Tetragonal LaOBiTe2 from first principles

LaOBiTe2 was derived from LaOBiS2 (P4/nmm) by replacing S by Te.

VASP relaxed the cell in PBE+D3(BJ), with PBE PAW potentials (O, Te, La, Bi_d), a 520 eV cutoff, Gaussian smearing of 0.02 eV, at least 30 steps in each loop of a response to a field. That geometry also served for the hybrid HSE03 (our DFT code). A copy was also relaxed with the machine-learned potential SevenNet-l3i5+D3(BJ).

Computing times, on virtual CPUs of a shared Intel Xeon (Granite Rapids) server
Method | k-points | One run
PBE+D3(BJ) (VASP) | 6×6×2 | not given
r2SCAN+rVV10 (our DFT code) | 6×6×2 | 67 s on 2 CPUs
HSE03 (our DFT code) | 4×4×1 | 6.5 min on 1 CPU
SevenNet-l3i5+D3(BJ) | n/a | under 1 s on 1 CPU
One run is the wall time to compute the 10-atom cell from scratch, at fixed geometry with those k-points, plus any analysis of its bands, orbitals and charges, which differs between methods.

Spin-orbit coupling is left out of the properties listed below, though the crystal holds Bi and Te. In PBE+D3(BJ), the conduction edge lies off the points of symmetry and was only roughly located, which at times puts the electron mass 10% or more off.

Tetragonal, P4/nmm (No. 129, origin choice 1), with a = 4.266 Å, c = 15.721 Å
O 2b (0, 0, 1/2)
Te 2c (0, 1/2, 0.0913), 2c (1/2, 0, 0.3169)
La 2c (0, 1/2, 0.4270)
Bi 2c (1/2, 0, 0.1353)

Property | Method and value
Band gap (eV) | PBE+D3(BJ) gives 0.52, HSE03 gives 0.83
Formation energy (eV/atom) | PBE+D3(BJ) gives −1.581, SevenNet-l3i5+D3(BJ) gives −1.589
Volume per atom (Å³) | PBE+D3(BJ) gives 28.61, SevenNet-l3i5+D3(BJ) gives 28.26
Bulk modulus (GPa) | PBE+D3(BJ) gives 56, SevenNet-l3i5+D3(BJ) gives 52
Harmonic-mean electron mass (m_e) | PBE+D3(BJ) gives 0.172
Harmonic-mean hole mass (m_e) | PBE+D3(BJ) gives 0.66

In PBE+D3(BJ) the gap is indirect; the valence edge is mainly Te p; the conduction edge is mainly Bi p and Te p. In our DFT code, PBE+D3(BJ) gives a harmonic-mean electron mass of 0.206 m_e.

At 0 K, PBE+D3(BJ) finds a vibration that is very soft or unstable, though PBE+D3(BJ) in our DFT code finds no imaginary vibration at the zone centre.